Relaxed structures: Ti3Mo3Si5

Hydrostatic pressure was applied to Ti3Mo3Si5. The atoms and the lattice relaxed at each pressure.

Ti3Mo3Si5 (Cm), unstable to distortion according to a learned potential, relaxed in PBEsol (VASP):
{"group": "Cm", "cell": {"a": 6.228, "b": 9.933, "c": 6.162, "beta": 104.62}, "sites": [["Mo", "2a", 0.3223, 0, 0.7789], ["Mo", "4b", 0.2966, 0.2049, 0.2983], ["Si", "2a", 0.4821, 0, 0.4726], ["Si", "4b", 0.0092, 0.1177, 0.507], ["Si", "4b", 0.4889, 0.1994, 0.0026], ["Ti", "2a", 0.1994, 0.5, 0.2014], ["Ti", "4b", 0.2034, 0.3171, 0.7157]]}

Ti3Mo3Si5 (Cm), at 3 GPa, relaxed in PBEsol (VASP):
{"group": "Cm", "cell": {"a": 5.619, "b": 10.463, "c": 6.129, "beta": 113.12}, "sites": [["Mo", "2a", 0.127, 0.5, 0.3314], ["Mo", "4b", 0.2756, 0.291, 0.7099], ["Si", "2a", 0.4558, 0, 0.6201], ["Si", "4b", 0.0183, 0.1227, 0.4591], ["Si", "4b", 0.072, 0.3791, 0.9714], ["Ti", "2a", 0.1131, 0, 0.8436], ["Ti", "4b", 0.2861, 0.1893, 0.212]]}

Ti3Mo3Si5 (Cm), at 3 GPa, relaxed in revTPSS (VASP):
{"group": "Cm", "cell": {"a": 5.63, "b": 10.465, "c": 6.123, "beta": 113.22}, "sites": [["Mo", "2a", 0.1273, 0.5, 0.3341], ["Mo", "4b", 0.2762, 0.2903, 0.7097], ["Si", "2a", 0.4505, 0, 0.6191], ["Si", "4b", 0.0185, 0.1215, 0.4571], ["Si", "4b", 0.0749, 0.3806, 0.9725], ["Ti", "2a", 0.1126, 0, 0.8449], ["Ti", "4b", 0.2852, 0.1893, 0.2117]]}

Ti3Mo3Si5 (Cm), at 6 GPa, relaxed in PBEsol (VASP):
{"group": "Cm", "cell": {"a": 5.596, "b": 10.399, "c": 6.09, "beta": 113.37}, "sites": [["Mo", "2a", 0.1266, 0.5, 0.3338], ["Mo", "4b", 0.2773, 0.2905, 0.7103], ["Si", "2a", 0.4498, 0, 0.6185], ["Si", "4b", 0.0172, 0.1226, 0.4565], ["Si", "4b", 0.0763, 0.3799, 0.9734], ["Ti", "2a", 0.1122, 0, 0.8445], ["Ti", "4b", 0.2849, 0.188, 0.2114]]}

Ti3Mo3Si5 (Cm), at 6 GPa, relaxed in revTPSS (VASP):
{"group": "Cm", "cell": {"a": 5.605, "b": 10.406, "c": 6.088, "beta": 113.55}, "sites": [["Mo", "2a", 0.1268, 0.5, 0.3363], ["Mo", "4b", 0.2774, 0.2901, 0.7098], ["Si", "2a", 0.4462, 0, 0.6183], ["Si", "4b", 0.0175, 0.1214, 0.4545], ["Si", "4b", 0.0791, 0.3812, 0.9747], ["Ti", "2a", 0.1121, 0, 0.8454], ["Ti", "4b", 0.2835, 0.1878, 0.2109]]}
